Tetragonal TiMnCo6 from first principles

This crystal was derived from TiMnPd6 (P4/mmm) by replacing Pd by Co.

Method
r2SCAN: meta-GGA DFT (VASP), gave the structure
PBEsol: plane-wave DFT (VASP), relaxed for itself
MACE-MPA-0: machine-learned potential, relaxed for itself

Computing times, on virtual CPUs of a shared AMD EPYC server
Method | k-points | One run
r2SCAN (VASP) | 10×10×5 | not given
PBEsol (VASP) | 10×10×5 | not given
MACE-MPA-0 | n/a | under 1 s on 1 CPU
PBEsol+DMFT (w2dynamics) | 10×10×6 | 16 min on 16 CPUs
One run is the wall time to compute the 8-atom cell from scratch, at fixed geometry with those k-points, plus any analysis of its bands, orbitals and charges, which differs between methods. DMFT's k-points and times are for primitive cells, which can have fewer atoms, and one run covers its bands and all the iterations of its loop.

r2SCAN tends to overstate a metal's moments. The formation energy's elemental references include antiferromagnetic fcc Mn. The density of states is a broadened average over interpolated bands, and can be 20% or more from the value at the Fermi level itself. The spins were started parallel, and another order may lie lower.

Structure
The crystal is tetragonal (P4/mmm). Its primitive cell in POSCAR format:
TiMnCo6
1.0
3.5985 0 0
0 3.5985 0
0 0 7.2349
Ti Mn Co
1 1 6
Direct
0 0 0
0 0 0.5
0.5 0.5 0
0.5 0.5 0.5
0 0.5 0.2511
0 0.5 0.7489
0.5 0 0.2511
0.5 0 0.7489

Properties
Formation energy (eV/atom): PBEsol gives −0.142, MACE-MPA-0 gives −0.114
Spin moment per atom (μB): PBEsol gives 0.01
Volume per atom (Å³): PBEsol gives 10.50, MACE-MPA-0 gives 11.51
Bulk modulus (GPa): MACE-MPA-0 gives 152
Density of states at E_F (states/eV per atom): PBEsol gives 1.22

Dynamical mean-field theory (PBEsol+DMFT in w2dynamics; U = 7.3 eV and J = 0.88 eV on Co d; U = 6 eV and J = 0.76 eV on Mn d; U = 3.7 eV and J = 0.57 eV on Ti d) describes the paramagnet at 600 K. Such results depend on U and J. The paramagnet is a metal whose carriers scatter off the localised d electrons of Mn, so no mass enhancement is given. It has unscreened d moments of up to 2.8 μB.

Stability
At 0 K, MACE-MPA-0 finds no imaginary vibration in a supercell of 32 atoms.